Relaxed structures: Pt4Si3Ge

The amount of Bi in strained Pt4Si3Ge was varied, by putting it in place of one Si atom (site 3 of 3) in cells of 32 and 16 atoms. In each cell the atoms and the lattice normal to the strained plane relaxed.

Pt4Si3Ge (Pm), under -3% of biaxial strain in the (001) plane (on the ordered crystal's own axes), relaxed in PBE (VASP):
{"group": "Pm", "cell": {"a": 5.538, "b": 3.539, "c": 6.249, "beta": 90.12}, "sites": [["Ge", "1b", 0.6775, 0.5, 0.9207], ["Pt", "1a", 0.0093, 0, 0.8037], ["Pt", "1a", 0.4974, 0, 0.6801], ["Pt", "1b", 0.0014, 0.5, 0.2033], ["Pt", "1b", 0.4964, 0.5, 0.3089], ["Si", "1a", 0.3164, 0, 0.081], ["Si", "1a", 0.8201, 0, 0.4236], ["Si", "1b", 0.1814, 0.5, 0.5787]]}

Bi substituting for Si (site 3 of 3) in Pt4Si3Ge (Pm), under -3% of biaxial strain in the (001) plane (on the ordered crystal's own axes), 8.33% Bi, relaxed in PBE (VASP):
32
Lattice="-5.5345 0 6.4662 5.5416 0 6.5039 -5.538 7.0779 -0.0188" pbc="T T T"
Pt -5.502 6.157 1.372
Pt -2.751 2.654 2.069
Si -4.44 4.421 2.688
Si 1.085 0.901 2.76
Si -1.056 2.654 3.723
Si -6.518 6.194 3.728
Pt -2.789 0.872 4.454
Pt -2.789 4.437 4.454
Pt 2.706 0.617 4.659
Pt -0.017 0.948 5.053
Pt -0.017 4.361 5.053
Pt -5.457 4.576 5.281
Si -3.927 2.654 5.848
Si 1.787 2.654 5.808
Si -3.794 6.1 6.121
Si -9.332 6.287 6.102
Ge -1.697 0.9 6.924
Ge -1.697 4.409 6.924
Ge 3.768 0.853 7.037
Ge -7.308 4.455 7
Pt 0.236 2.654 7.606
Pt -5.627 2.654 7.819
Pt -5.498 6.23 7.857
Pt -3.005 2.654 8.094
Pt -8.311 6.239 8.547
Pt -2.773 6.147 8.566
Si 1.101 0.888 9.191
Si -4.45 4.407 9.227
Bi -1.167 2.654 10.131
Si -6.514 6.192 10.213
Pt -2.828 4.691 11.126
Pt 0.084 0.732 11.785

Bi substituting for Si (site 3 of 3) in Pt4Si3Ge (Pm), under -3% of biaxial strain in the (001) plane (on the ordered crystal's own axes), 16.7% Bi, relaxed in PBE (VASP):
16
Lattice="-5.5373 3.5389 0.25 5.5373 3.5389 -0.25 0.3023 -3.5389 -7.1519" pbc="T T T"
Ge 4.354 0.837 -6.802
Ge -1.183 0.932 -6.552
Pt 2.759 -0.885 -5.755
Pt -2.507 -0.885 -5.487
Pt 0.346 2.654 -5.365
Pt 0.175 -0.885 -4.836
Si 1.701 0.911 -4.314
Si -3.836 0.859 -4.064
Si 4.317 2.654 -3.176
Bi -1.158 2.654 -2.97
Pt 2.668 1.177 -2.133
Pt 2.668 4.132 -2.133
Pt 0.038 0.585 -1.299
Pt 0.038 4.723 -1.299
Si 1.206 2.654 -0.675
Si -3.632 2.654 -0.605
